Crystal record: ScNbB3 (Cmcm)

The starting structure is a calculated one from the Alexandria database (agm003728960).

Structure relaxed by r2SCAN in our DFT code. Relaxed separately: PBEsol (our DFT code) and the machine-learned potential PET-MAD-S 1.6.

Computing times, on virtual CPUs of a shared Intel Xeon server
Method | k-points | One run
r2SCAN (our DFT code) | 10×9×9 | 83 s on 2 CPUs
r2SCAN (VASP) | 10×9×9 | not given
PBEsol (our DFT code) | 10×9×9 | 97 s on 1 CPU
r2SCAN+D3(BJ) (our DFT code) | 10×9×9 | 1.7 min on 1 CPU
HSE06 (our DFT code) | 10×9×9 | 1.8 min on 8 CPUs
PET-MAD-S 1.6 | n/a | under 1 s on 1 CPU
One run is the wall time to compute the 10-atom cell from scratch, at fixed geometry with those k-points, plus any analysis of its bands, orbitals and charges, which differs between methods.

The density of states is a broadened average over interpolated bands, and can be 20% or more from the value at the Fermi level itself.

Property | r2SCAN | PBEsol | PET-MAD-S 1.6
Formation energy (eV/atom) | −0.875 | −0.868 | −0.916
Volume per atom (Å³) | 10.52 | 10.31 | 10.59
Bulk modulus (GPa) | n/a | 235 | 195
Density of states at E_F (states/eV per atom) | 0.28 | 0.29 | n/a
Shear modulus (GPa) | n/a | 212 | 179
Debye temperature from elasticity (K) | n/a | 933 | 863
Highest phonon at Γ (cm⁻¹) | n/a | 794 | 691

It has no band gap in r2SCAN, and the states at the Fermi level are mainly Nb d and Sc d. It has none in HSE06 either.

At 0 K, PBEsol finds no imaginary vibration at the zone centre.

The crystal is orthorhombic (Cmcm). Its primitive cell in POSCAR format:
ScNbB3
1.0
0 0 -3.1251
-3.4245 0 0
-1.7123 9.8276 0
B Sc Nb
6 2 2
Direct
0.75 0.6156 0.7688
0.25 0.3844 0.2312
0.75 0.5227 0.9546
0.25 0.4773 0.0454
0.75 0.3349 0.3301
0.25 0.6651 0.6699
0.75 0.93 0.14
0.25 0.07 0.86
0.75 0.2034 0.5932
0.25 0.7966 0.4068